Sc12Ir2Te3Se (P-6)

This crystal was modelled from Sc6IrTe2 (P-62m) by replacing 25% of the Te by Se in an ordered pattern.

VASP relaxed the cell in r2SCAN, with PBE PAW potentials (Sc_sv, Se, Te, Ir), a 450 eV cutoff, Gaussian smearing of 0.1 eV. A copy was also relaxed with PBEsol (ABINIT) and the machine-learned potential PET-OMAD-S.

Computing times, on virtual CPUs of a shared Intel Xeon server
Method | k-points | One run
r2SCAN (VASP) | 5×5×5 | not given
PBEsol (ABINIT) | 5×5×5 | 7.5 min on 12 CPUs
PET-OMAD-S | n/a | under 1 s on 1 CPU
One run is the wall time to compute the 18-atom cell from scratch, at fixed geometry with those k-points, plus any analysis of its bands, orbitals and charges, which differs between methods.

The density of states is a broadened average over interpolated bands, and can be 20% or more from the value at the Fermi level itself.

The crystal is hexagonal (P-6). Its primitive cell in extended XYZ format, in Å:
18
Lattice="0 0 -7.6313 3.8466 -6.6625 0 -3.8466 -6.6625 0" pbc="T T T"
Sc -0.849 -6.701 -7.596
Sc -0.849 -6.701 -3.851
Sc 2.314 -9.239 -7.596
Sc 2.314 -9.239 -3.851
Sc -1.465 -10.709 -7.596
Sc -1.465 -10.709 -3.851
Sc 1.958 -6.696 -5.723
Sc 1.993 -6.654 -1.908
Sc 0.915 -11.673 -5.723
Sc -2.912 -5.062 -1.908
Sc -2.874 -8.281 -5.723
Sc 0.919 -1.61 -1.908
Se 0 -8.883 -5.723
Te 0 -8.883 -1.908
Te 0 -4.442 -5.723
Te 0 -4.442 -1.908
Ir 0 0 -7.614
Ir 0 0 -3.833

Property | r2SCAN | PBEsol | PET-OMAD-S
Formation energy (eV/atom) | −0.956 | −0.893 | −0.905
Volume per atom (Å³) | 21.73 | 20.92 | 20.88
Bulk modulus (GPa) | n/a | n/a | 77
Density of states within 0.4 eV of E_F (states/eV per atom) | 0.96 | 1.03 | n/a

It has no band gap in r2SCAN, and the states at the Fermi level are mainly Sc d.

At 0 K, PET-OMAD-S finds no imaginary vibration at the zone centre. Its r2SCAN energy of mixing from Sc6IrTe2 and Sc6IrSe2 in the P-62m structure is +6 meV/atom.